Relaxed structures: Ti4CN3

Biaxial strain was applied to Ti4CN3 in the (010) plane. Positive strain is tensile. The atoms and the rest of the lattice relaxed, so that the only stress is the imposed one.

Ti4CN3 (Pmmm), -1% biaxial strain in the (010) plane, relaxed in LDA (VASP):
{"group": "Pmmm", "cell": {"a": 2.942, "b": 4.207, "c": 5.888}, "sites": [["C", "1b", 0.5, 0, 0], ["N", "1d", 0.5, 0, 0.5], ["N", "2r", 0, 0.5, 0.2519], ["Ti", "1f", 0.5, 0.5, 0], ["Ti", "1h", 0.5, 0.5, 0.5], ["Ti", "2q", 0, 0, 0.2486]]}

Ti4CN3 (Pmmm), -2% biaxial strain in the (010) plane, relaxed in LDA (VASP):
{"group": "Pmmm", "cell": {"a": 2.912, "b": 4.229, "c": 5.828}, "sites": [["C", "1b", 0.5, 0, 0], ["N", "1d", 0.5, 0, 0.5], ["N", "2r", 0, 0.5, 0.2517], ["Ti", "1f", 0.5, 0.5, 0], ["Ti", "1h", 0.5, 0.5, 0.5], ["Ti", "2q", 0, 0, 0.2491]]}

Ti4CN3 (Pmmm), -3% biaxial strain in the (010) plane, relaxed in LDA (VASP):
{"group": "Pmmm", "cell": {"a": 2.882, "b": 4.249, "c": 5.769}, "sites": [["C", "1b", 0.5, 0, 0], ["N", "1d", 0.5, 0, 0.5], ["N", "2r", 0, 0.5, 0.2516], ["Ti", "1f", 0.5, 0.5, 0], ["Ti", "1h", 0.5, 0.5, 0.5], ["Ti", "2q", 0, 0, 0.2495]]}

Ti4CN3 (Pmmm), -3% biaxial strain in the (010) plane, other dimensions held, relaxed in LDA (VASP):
{"group": "Pmmm", "cell": {"a": 2.882, "b": 4.187, "c": 5.769}, "sites": [["C", "1b", 0.5, 0, 0], ["N", "1d", 0.5, 0, 0.5], ["N", "2r", 0, 0.5, 0.2516], ["Ti", "1f", 0.5, 0.5, 0], ["Ti", "1h", 0.5, 0.5, 0.5], ["Ti", "2q", 0, 0, 0.2494]]}
